Relaxed structures: In5GaSe6

In a sheet of In5GaSe6, every Se atom was replaced by S or Te. Each began in the structure of In5GaSe6, and the atoms and the in-plane lattice relaxed within its symmetry.

A sheet of In5GaS6, relaxed in PBEsol:
12
Lattice="0 6.5764 0 -5.6953 -3.2882 0 0 0 18.0008" pbc="T T F"
S -5.587 -1.158 6.471
S -2.007 -1.158 6.471
S -3.797 2.317 6.471
Ga -3.797 -2.192 7.558
In -1.898 1.096 7.62
In 0 4.384 7.62
In -3.797 -2.192 10.198
In -1.898 1.096 10.384
In 0 4.384 10.384
S -5.649 -1.123 11.533
S -1.945 -1.123 11.533
S -3.797 2.245 11.533

A sheet of In5GaTe6, relaxed in PBEsol:
12
Lattice="0 7.3561 0 -6.3706 -3.678 0 0 0 18.5374" pbc="T T F"
Te -6.263 -1.288 6.545
Te -2.231 -1.288 6.545
Te -4.247 2.576 6.545
Ga -4.247 -2.452 7.856
In -2.124 1.226 7.879
In 0 4.904 7.879
In -4.247 -2.452 10.478
In -2.124 1.226 10.637
In 0 4.904 10.637
Te -6.326 -1.252 11.99
Te -2.168 -1.251 11.99
Te -4.247 2.503 11.99

A sheet of In5GaS6, held on the lattice of In5GaSe6, relaxed in PBEsol:
12
Lattice="0 6.8479 0 -5.9305 -3.4239 0 0 0 18.2907" pbc="T T F"
S -5.807 -1.212 6.72
S -2.1 -1.212 6.72
S -3.954 2.425 6.72
Ga -3.954 -2.283 7.746
In -1.977 1.141 7.767
In 0 4.565 7.767
In -3.954 -2.283 10.389
In -1.977 1.141 10.542
In 0 4.565 10.542
S -5.898 -1.16 11.61
S -2.009 -1.16 11.61
S -3.954 2.32 11.61
